Relaxed structures: Sr3Bi2

In Sr3Bi2, every Sr atom was replaced by Ca, Ba or Eu. Each began in the structure of Sr3Bi2, and the atoms and the lattice relaxed within its symmetry.

Sr3Bi2 (R-3c), relaxed in PBEsol (our DFT code):
{"group": "R-3c", "cell": {"a": 8.492, "c": 21.498}, "sites": [["Bi", "12c", 0, 0, 0.1411], ["Sr", "18e", 0, 0.2876, 0.75]]}

Ca3Bi2 (R-3c), relaxed in PBEsol (our DFT code):
{"group": "R-3c", "cell": {"a": 8.135, "c": 19.806}, "sites": [["Bi", "12c", 0, 0, 0.1355], ["Ca", "18e", 0, 0.2807, 0.75]]}

Ca3Bi2 (R-3c), relaxed in r2SCAN (VASP):
{"group": "R-3c", "cell": {"a": 8.186, "c": 20.276}, "sites": [["Bi", "12c", 0, 0, 0.1371], ["Ca", "18e", 0, 0.2819, 0.25]]}

Ba3Bi2 (R-3c), relaxed in r2SCAN (VASP):
{"group": "R-3c", "cell": {"a": 8.984, "c": 23.251}, "sites": [["Ba", "18e", 0, 0.2909, 0.25], ["Bi", "12c", 0, 0, 0.1437]]}

Eu3Bi2 (R-3c), spin-polarized, relaxed in r2SCAN (VASP):
{"group": "R-3c", "cell": {"a": 8.414, "c": 21.188}, "sites": [["Bi", "12c", 0, 0, 0.14], ["Eu", "18e", 0, 0.2858, 0.25]]}

Ca3Bi2 (R-3c), held on the lattice of Sr3Bi2, relaxed in PBEsol (our DFT code):
{"group": "R-3c", "cell": {"a": 8.492, "c": 21.497}, "sites": [["Bi", "12c", 0, 0, 0.1417], ["Ca", "18e", 0, 0.281, 0.75]]}

Ca3Bi2 (R-3c), held on the lattice of Sr3Bi2, relaxed in r2SCAN (VASP):
{"group": "R-3c", "cell": {"a": 8.575, "c": 21.841}, "sites": [["Bi", "12c", 0, 0, 0.1419], ["Ca", "18e", 0, 0.2811, 0.25]]}
